Computed properties of TiIrO3 (R3)

This crystal was built from TiVO3 (Cc; itself made from V2O3 by substitution) by replacing V by Ir.

PBE: plane-wave DFT (VASP), gave the structure
PET-OMat-S: machine-learned potential, relaxed for itself
LAK: meta-GGA DFT (VASP), at the PBE geometry

Computing times, on virtual CPUs of a shared server
Method | k-points | One run
PBE (VASP) | 7×7×7 | 78 s on 16 CPUs
LAK (VASP) | 7×7×7 | 6.8 min on 6 CPUs
PET-OMat-S | n/a | under 1 s on 1 CPU
One run is the wall time to compute the 10-atom cell from scratch, at fixed geometry with those k-points, plus any analysis of its bands, orbitals and charges, which differs between methods.

To within 0.02 Å, the relaxed crystal has the higher symmetry R3c. A machine-learned potential finds that this structure, once disturbed, distorts and gains at least 41 meV per atom. In a test of crystals so near a higher symmetry, about one in twenty had stopped over 1 meV per atom short of its minimum. The density of states is a broadened average over interpolated bands, and can be 20% or more from the value at the Fermi level itself. PBE often misses the gap of magnetic compounds like this one. The spins were started antiparallel, and another order may lie lower.

The crystal is trigonal, R3 (No. 146, hexagonal axes), with a = 4.990 Å, c = 15.249 Å. Its sites are O 9b (0.3353, 0.3145, 0.0837), 9b (0.0189, 0.3313, 0.2504); Ti 3a (0, 0, 0.6566), 3a (0, 0, 0.1565); Ir 3a (0, 0, 0.8422), 3a (0, 0, 0.3421).

At 0 K, PET-OMat-S finds almost no stiffness against one strain.

Property | Method and value
Formation energy (eV/atom) | PBE gives −1.628
Volume per atom (Å³) | PBE gives 10.96, PET-OMat-S gives 10.98
Density of states at E_F (states/eV per atom) | PBE gives 0.91, LAK gives 0.70

It has no band gap in PBE, and the states at the Fermi level are mainly Ti d and Ir d. Local-orbital PBE in the program CP2K has no result, as it failed a test of convergence.